Relaxed structures: MgZnSSe

In MgZnSSe, a fraction x of the Zn atoms was replaced by Cd. Every composition used one cell of 12 atoms with 3 of these sites, and the atoms and the lattice relaxed.

MgZnSSe (P3m1), relaxed in PBE+D3(BJ) (VASP):
{"group": "P3m1", "cell": {"a": 4.002, "c": 6.496}, "sites": [["Mg", "1b", "1/3", "2/3", 0.5148], ["S", "1c", "2/3", "1/3", 0.6287], ["Se", "1b", "1/3", "2/3", 0.1182], ["Zn", "1c", "2/3", "1/3", 0.9884]]}

MgZnSSe (P3m1), relaxed in r2SCAN+D3(BJ)-ATM (our DFT code):
{"group": "P3m1", "cell": {"a": 4.0, "c": 6.5}, "sites": [["Mg", "1b", "1/3", "2/3", 0.5141], ["S", "1c", "2/3", "1/3", 0.6301], ["Se", "1b", "1/3", "2/3", 0.117], ["Zn", "1c", "2/3", "1/3", 0.9888]]}

Mg3Zn2CdS3Se3 (P31m), relaxed in PBE+D3(BJ) (VASP):
{"group": "P31m", "cell": {"a": 7.03, "c": 6.561}, "sites": [["Cd", "1a", 0, 0, 0.006], ["Mg", "3c", 0, 0.3374, 0.4838], ["S", "1a", 0, 0, 0.3958], ["S", "2b", "1/3", "2/3", 0.3697], ["Se", "3c", 0, 0.3546, 0.8763], ["Zn", "2b", "1/3", "2/3", 0.0142]]}

Mg3Zn2CdS3Se3 (P31m), relaxed in r2SCAN+D3(BJ)-ATM (our DFT code):
{"group": "P31m", "cell": {"a": 7.029, "c": 6.564}, "sites": [["Cd", "1a", 0, 0, 0.9945], ["Mg", "3c", 0, 0.6624, 0.5152], ["S", "1a", 0, 0, 0.6055], ["S", "2b", "1/3", "2/3", 0.632], ["Se", "3c", 0, 0.6454, 0.1223], ["Zn", "2b", "1/3", "2/3", 0.9867]]}

Mg3ZnCd2S3Se3 (P31m), relaxed in r2SCAN+D3(BJ)-ATM (our DFT code):
{"group": "P31m", "cell": {"a": 7.123, "c": 6.658}, "sites": [["Cd", "2b", "1/3", "2/3", 0.99], ["Mg", "3c", 0, 0.329, 0.5157], ["S", "1a", 0, 0, 0.6356], ["S", "2b", "1/3", "2/3", 0.608], ["Se", "3c", 0, 0.3136, 0.1287], ["Zn", "1a", 0, 0, 0.9853]]}

MgCdSSe (P3m1), relaxed in PBE+D3(BJ) (VASP):
{"group": "P3m1", "cell": {"a": 4.155, "c": 6.785}, "sites": [["Cd", "1b", "1/3", "2/3", 0.0151], ["Mg", "1c", "2/3", "1/3", 0.4834], ["S", "1b", "1/3", "2/3", 0.3893], ["Se", "1c", "2/3", "1/3", 0.8622]]}
